Relaxed structures: Zn2SSe

One point defect at a time was put into Zn2SSe: S-on-Se antisite; Zn-on-Se antisite; Zn interstitial. The perfect cell has 32 atoms. Its lattice was held, and the atoms relaxed.

A neutral Zn-on-Se antisite in Zn2SSe (P-4m2), 32-atom cell, relaxed in PBE:
{"group": "I-42m", "cell": {"a": 11.175, "c": 11.176}, "sites": [["S", "16j", 0.0033, 0.2543, 0.2346], ["Se", "2a", 0, 0, 0], ["Se", "4c", 0, 0.5, 0], ["Se", "8i", 0.2268, 0.2268, 0.5051], ["Zn", "2b", 0, 0, 0.5], ["Zn", "8i", 0.0983, 0.0983, 0.6708], ["Zn", "8i", 0.1367, 0.1367, 0.1166], ["Zn", "16j", 0.1207, 0.3675, 0.3722]]}

A neutral Zn interstitial in Zn2SSe (P-4m2), 32-atom cell, relaxed in PBE:
{"group": "I-42m", "cell": {"a": 11.175, "c": 11.176}, "sites": [["S", "4d", 0, 0.5, 0.25], ["S", "4e", 0, 0, 0.2414], ["S", "8i", 0.2484, 0.2484, 0.7484], ["Se", "8f", 0, 0.2493, 0], ["Se", "8g", 0, 0.261, 0.5], ["Zn", "2b", 0, 0, 0.5], ["Zn", "8i", 0.1252, 0.1252, 0.8715], ["Zn", "8i", 0.1297, 0.1297, 0.3659], ["Zn", "16j", 0.1206, 0.3738, 0.1325]]}
